Relaxed structures: BaZn2Bi2

Superlattices of BaZn2Bi2 and SrZn2Bi2 were built with (100) interfaces. Each has n planes of Ba and then n of Sr, and n was varied. Indices refer to the conventional cell of the ordered crystal (I4/mmm). Each stands free: its atoms and lattice relaxed, so the two kinds of layer share one in-plane lattice. The two pure crystals are given unstrained, in the same structure.

BaSrZn4Bi4 (P4/mmm), 1 + 1 superlattice, relaxed in PBEsol (GPAW):
{"group": "P4/mmm", "cell": {"a": 4.993, "c": 10.796}, "sites": [["Ba", "1d", 0.5, 0.5, 0.5], ["Bi", "4i", 0, 0.5, 0.2463], ["Sr", "1a", 0, 0, 0], ["Zn", "2g", 0, 0, 0.3882], ["Zn", "2h", 0.5, 0.5, 0.1102]]}

BaSrZn4Bi4 (Pmmn), 2 + 2 superlattice, relaxed in PBEsol (GPAW):
{"group": "Pmmn", "origin": 2, "cell": {"a": 4.94, "b": 10.823, "c": 10.061}, "sites": [["Ba", "2a", 0.25, 0.25, 0.6259], ["Bi", "4e", 0.25, 0.0014, 0.3725], ["Bi", "4e", 0.25, 0.5031, 0.8769], ["Sr", "2a", 0.25, 0.25, 0.1238], ["Zn", "4e", 0.25, 0.6393, 0.1257], ["Zn", "4e", 0.25, 0.6394, 0.6238]]}

SrZn2Bi2 (I4/mmm), relaxed in PBEsol (GPAW):
{"group": "I4/mmm", "cell": {"a": 4.974, "c": 10.706}, "sites": [["Bi", "4d", 0, 0.5, 0.25], ["Sr", "2a", 0, 0, 0], ["Zn", "4e", 0, 0, 0.3893]]}
